Sn2Ge2TeO (P4mm)

Sn2Ge2TeO was derived from Zr2Ge2SO (P4mm; itself made from ZrSiS by substitution) by replacing S by Te, then replacing Zr by Sn.

The geometry is from PBE (420 eV cutoff) under symmetry constraints. Values from the machine-learned potential MACE-MPA-0 and r2SCAN follow a separate relaxation.

Computing times, on virtual CPUs of a shared Intel Xeon (Granite Rapids) server
Method | k-points | One run
PBE | 11×11×4 | 1.9 min on 1 CPU
r2SCAN | 11×11×4 | 1.7 min on 1 CPU
MACE-MPA-0 | n/a | under 1 s on 1 CPU
One run is the wall time to compute the 6-atom cell from scratch, at fixed geometry with those k-points, plus any analysis of its bands, orbitals and charges, which differs between methods.

A machine-learned potential finds that this structure, once disturbed, distorts and gains at least 274 meV per atom. The density of states is a broadened average over interpolated bands, and can be 20% or more from the value at the Fermi level itself.

Property | PBE | MACE-MPA-0 | r2SCAN
Formation energy (eV/atom) | −0.010 | −0.107 | n/a
Volume per atom (Å³) | 23.06 | 23.59 | 22.29
Density of states at E_F (states/eV per atom) | 0.56 | n/a | 0.49

It has no band gap in PBE.

At 0 K, MACE-MPA-0 finds it unstable, with imaginary vibration at the zone centre (down to 271i cm⁻¹).

The crystal is tetragonal (P4mm). Its primitive cell in JSON:
{"lattice_angstrom": [[3.6239, 0.0, 0.0], [0.0, 3.6239, 0.0], [0.0, 0.0, 10.5337]], "species": ["O", "Te", "Ge", "Ge", "Sn", "Sn"], "fractional": [[0.5, 0.5, 0.6994], [0.0, 0.0, 0.3957], [0.0, 0.5, 0.9872], [0.5, 0.0, 0.9872], [0.0, 0.0, 0.7012], [0.5, 0.5, 0.2292]]}